Relaxed structures: CsSnI3

A uniaxial stress strained CsSnI3 along [111]. Positive strain is tensile. Indices refer to the conventional cell of the ordered crystal (Pm-3m). The atoms and the rest of the lattice relaxed, so that the only stress is the imposed one.

CsSnI3 (Pm-3m), unstable to distortion according to a learned potential, relaxed in r2SCAN (our DFT code):
{"group": "Pm-3m", "cell": {"a": 6.243}, "sites": [["Cs", "1b", 0.5, 0.5, 0.5], ["I", "3d", 0, 0, 0.5], ["Sn", "1a", 0, 0, 0]]}

CsSnI3 (Pm-3m), unstable to distortion according to a learned potential, relaxed in WC (GPAW):
{"group": "Pm-3m", "cell": {"a": 6.169}, "sites": [["Cs", "1b", 0.5, 0.5, 0.5], ["I", "3d", 0, 0, 0.5], ["Sn", "1a", 0, 0, 0]]}

CsSnI3 (Pm-3m), -1.2% uniaxial strain along [111], relaxed in r2SCAN (our DFT code):
{"group": "R-3m", "cell": {"a": 8.868, "c": 10.683}, "sites": [["Cs", "3b", 0, 0, 0.5], ["I", "9d", 0, 0.5, 0.5], ["Sn", "3a", 0, 0, 0]]}

CsSnI3 (Pm-3m), -1.2% uniaxial strain along [111], relaxed in PBEsol (VASP):
{"group": "R-3m", "cell": {"a": 8.752, "c": 10.54}, "sites": [["Cs", "3b", 0, 0, 0.5], ["I", "9d", 0, 0.5, 0.5], ["Sn", "3a", 0, 0, 0]]}

CsSnI3 (Pm-3m), -1.2% uniaxial strain along [111], relaxed in WC (GPAW):
{"group": "R-3m", "cell": {"a": 8.765, "c": 10.555}, "sites": [["Cs", "3b", 0, 0, 0.5], ["I", "9d", 0, 0.5, 0.5], ["Sn", "3a", 0, 0, 0]]}

CsSnI3 (Pm-3m), +1.2% uniaxial strain along [111], relaxed in r2SCAN (our DFT code):
{"group": "R-3m", "cell": {"a": 8.79, "c": 10.943}, "sites": [["Cs", "3b", 0, 0, 0.5], ["I", "9d", 0, 0.5, 0.5], ["Sn", "3a", 0, 0, 0]]}

CsSnI3 (Pm-3m), +1.2% uniaxial strain along [111], relaxed in PBEsol (VASP):
{"group": "R-3m", "cell": {"a": 8.669, "c": 10.796}, "sites": [["Cs", "3b", 0, 0, 0.5], ["I", "9d", 0, 0.5, 0.5], ["Sn", "3a", 0, 0, 0]]}

CsSnI3 (Pm-3m), +1.2% uniaxial strain along [111], relaxed in WC (GPAW):
{"group": "R-3m", "cell": {"a": 8.683, "c": 10.812}, "sites": [["Cs", "3b", 0, 0, 0.5], ["I", "9d", 0, 0.5, 0.5], ["Sn", "3a", 0, 0, 0]]}

CsSnI3 (Pm-3m), +2.4% uniaxial strain along [111], relaxed in r2SCAN (our DFT code):
{"group": "R-3m", "cell": {"a": 8.753, "c": 11.072}, "sites": [["Cs", "3b", 0, 0, 0.5], ["I", "9d", 0, 0.5, 0.5], ["Sn", "3a", 0, 0, 0]]}

CsSnI3 (Pm-3m), +2.4% uniaxial strain along [111], relaxed in PBEsol (VASP):
{"group": "R-3m", "cell": {"a": 8.63, "c": 10.924}, "sites": [["Cs", "3b", 0, 0, 0.5], ["I", "9d", 0, 0.5, 0.5], ["Sn", "3a", 0, 0, 0]]}

CsSnI3 (Pm-3m), +2.4% uniaxial strain along [111], relaxed in WC (GPAW):
{"group": "R-3m", "cell": {"a": 8.643, "c": 10.94}, "sites": [["Cs", "3b", 0, 0, 0.5], ["I", "9d", 0, 0.5, 0.5], ["Sn", "3a", 0, 0, 0]]}

CsSnI3 (Pm-3m), +2.4% uniaxial strain along [111], other dimensions held, relaxed in r2SCAN (our DFT code):
{"group": "R-3m", "cell": {"a": 8.829, "c": 11.072}, "sites": [["Cs", "3b", 0, 0, 0.5], ["I", "9d", 0, 0.5, 0.5], ["Sn", "3a", 0, 0, 0]]}

CsSnI3 (Pm-3m), +2.4% uniaxial strain along [111], other dimensions held, relaxed in PBEsol (VASP):
{"group": "R-3m", "cell": {"a": 8.71, "c": 10.924}, "sites": [["Cs", "3b", 0, 0, 0.5], ["I", "9d", 0, 0.5, 0.5], ["Sn", "3a", 0, 0, 0]]}

CsSnI3 (Pm-3m), +2.4% uniaxial strain along [111], other dimensions held, relaxed in WC (GPAW):
{"group": "R-3m", "cell": {"a": 8.723, "c": 10.94}, "sites": [["Cs", "3b", 0, 0, 0.5], ["I", "9d", 0, 0.5, 0.5], ["Sn", "3a", 0, 0, 0]]}
